Crystal record: LiO2I (C2/c)

LiO2I was modelled from NaO2Cl (C2/c) by replacing Cl by I, then replacing Na by Li.

How was it computed?
PBEsol: plane-wave DFT (VASP), gave the structure
HSEsol: hybrid DFT (VASP), at the PBEsol geometry
MACE-MPA-0: machine-learned potential, relaxed for itself

Computing times, on virtual CPUs of a shared Intel Xeon server
Method | k-points | One run
PBEsol (VASP) | 6×6×4 | 63 s on 1 CPU
MGGAC (VASP) | 6×6×4 | 2.2 min on 1 CPU
HSEsol (VASP) | 3×3×3 | 64 s on 6 CPUs
MACE-MPA-0 | n/a | under 1 s on 1 CPU
One run is the wall time to compute the 8-atom cell from scratch, at fixed geometry with those k-points, plus any analysis of its bands, orbitals and charges, which differs between methods.

A machine-learned potential finds that this structure, once disturbed, distorts and gains at least 66 meV per atom. Spin-orbit coupling is left out of the properties listed below, though the crystal holds I. The formation energy's elemental references include the I2 molecule. Optical values are for the mean permittivity over polarisations, from direct transitions, broadened by 0.1 eV or more, and lack excitons, local fields and phonons. They have a k-mesh of their own (10×10×6), which can leave them a few per cent off. For HSEsol they come from the transitions of PBEsol, all moved by the difference between the direct gaps, which can jump by a few tenths of an eV where that gap changes its k-point or its bands. The onset of absorption is not the band gap. In tests on known crystals, it was typically 23% too low in PBEsol and 8% too low in r2SCAN. In tests on transparent crystals, the index at 589 nm was typically 11% too high in PBEsol and 6% too high in r2SCAN. HSEsol is HSE06's screened hybrid on PBEsol in place of PBE.

Where are the atoms?
{"space_group": "C2/c (No. 15)", "abc_angstrom": [6.161, 6.197, 6.37], "angles": [90, 116.5, 90], "sites": [["O", "8f", 0.2627, 0.0869, 0.3318], ["Li", "4e", 0, 0.3822, 0.25], ["I", "4e", 0, 0.1164, 0.75]]}

What does the calculation predict?
Property | PBEsol | HSEsol | MACE-MPA-0
Band gap (eV) | 0.19 | 1.12 | n/a
Formation energy (eV/atom) | −0.956 | n/a | −0.941
Volume per atom (Å³) | 13.60 | n/a | 14.03
Onset of strong absorption (10 per μm), in eV | 1.71 | 2.63 | n/a
Reflectance at 589 nm (%) | 35.5 | 26.0 | n/a
Refractive index at 589 nm | 3.56 | 3.07 | n/a

r2SCAN in the program VASP has no result, as its relaxation didn't settle in 14 steps.

What is known of its stability?
At 0 K, PBEsol finds it unstable, with imaginary vibration at the zone centre (down to 135i cm⁻¹), though local-orbital PBEsol in the program SIESTA finds no imaginary vibration at the zone centre.